Relaxed structures: C28H30O2S2

Hydrostatic pressure was applied to C28H30O2S2. The atoms and the lattice relaxed at each pressure.

C28H30O2S2 (P-1), at 1 GPa, relaxed in r2SCAN+D3(BJ):
{"group": "P-1", "cell": {"a": 4.816, "b": 7.636, "c": 14.816, "alpha": 88.94, "beta": 88.59, "gamma": 79.2}, "sites": [["C", "2i", 0.0262, 0.2639, 0.9706], ["C", "2i", 0.0562, 0.1722, 0.0592], ["C", "2i", 0.139, 0.1649, 0.4585], ["C", "2i", 0.1392, 0.7501, 0.2924], ["C", "2i", 0.1413, 0.4559, 0.3742], ["C", "2i", 0.1734, 0.0159, 0.1917], ["C", "2i", 0.1776, 0.7583, 0.8878], ["C", "2i", 0.2498, 0.6069, 0.0232], ["C", "2i", 0.2554, 0.0437, 0.1042], ["C", "2i", 0.3149, 0.5922, 0.3411], ["C", "2i", 0.3169, 0.2955, 0.4215], ["C", "2i", 0.3199, 0.8831, 0.2579], ["C", "2i", 0.3705, 0.6213, 0.9363], ["C", "2i", 0.3744, 0.4869, 0.088], ["H", "2i", 0.0244, 0.7702, 0.4944], ["H", "2i", 0.0286, 0.4803, 0.5801], ["H", "2i", 0.0298, 0.1835, 0.6623], ["H", "2i", 0.0309, 0.112, 0.4043], ["H", "2i", 0.0338, 0.7042, 0.2354], ["H", "2i", 0.0356, 0.4102, 0.3169], ["H", "2i", 0.265, 0.0519, 0.4939], ["H", "2i", 0.2742, 0.4779, 0.1538], ["H", "2i", 0.3929, 0.9487, 0.3155], ["H", "2i", 0.4211, 0.6394, 0.3979], ["H", "2i", 0.4306, 0.3424, 0.4765], ["H", "2i", 0.451, 0.9696, 0.0763], ["H", "2i", 0.48, 0.228, 0.3748], ["H", "2i", 0.4855, 0.5281, 0.2956], ["H", "2i", 0.4911, 0.1881, 0.7768], ["O", "2i", 0.188, 0.2451, 0.9057], ["S", "2i", 0.1542, 0.8508, 0.7827]]}

C28H30O2S2 (P-1), at 1 GPa, relaxed in rVV10:
{"group": "P-1", "cell": {"a": 4.799, "b": 7.703, "c": 14.778, "alpha": 88.99, "beta": 88.8, "gamma": 79.37}, "sites": [["C", "2i", 0.0273, 0.263, 0.9703], ["C", "2i", 0.0582, 0.1725, 0.0596], ["C", "2i", 0.1433, 0.1642, 0.4593], ["C", "2i", 0.1449, 0.7492, 0.293], ["C", "2i", 0.1476, 0.4544, 0.3741], ["C", "2i", 0.1754, 0.7568, 0.8867], ["C", "2i", 0.1786, 0.0167, 0.1932], ["C", "2i", 0.249, 0.6075, 0.0235], ["C", "2i", 0.2584, 0.0439, 0.1047], ["C", "2i", 0.3228, 0.5908, 0.3412], ["C", "2i", 0.3233, 0.2943, 0.422], ["C", "2i", 0.3264, 0.8833, 0.2594], ["C", "2i", 0.369, 0.6202, 0.9356], ["C", "2i", 0.3754, 0.4884, 0.089], ["H", "2i", 0.0214, 0.7711, 0.4933], ["H", "2i", 0.0239, 0.4823, 0.5799], ["H", "2i", 0.0252, 0.1859, 0.6609], ["H", "2i", 0.0336, 0.1103, 0.4048], ["H", "2i", 0.0375, 0.7046, 0.2351], ["H", "2i", 0.0404, 0.4093, 0.316], ["H", "2i", 0.2712, 0.0521, 0.4953], ["H", "2i", 0.2759, 0.4808, 0.1556], ["H", "2i", 0.4003, 0.9481, 0.318], ["H", "2i", 0.4315, 0.6365, 0.3987], ["H", "2i", 0.4392, 0.3408, 0.4776], ["H", "2i", 0.454, 0.9693, 0.076], ["H", "2i", 0.4826, 0.1865, 0.7758], ["H", "2i", 0.4875, 0.2267, 0.3749], ["H", "2i", 0.4941, 0.5278, 0.2948], ["O", "2i", 0.191, 0.2432, 0.9045], ["S", "2i", 0.1506, 0.8484, 0.7802]]}
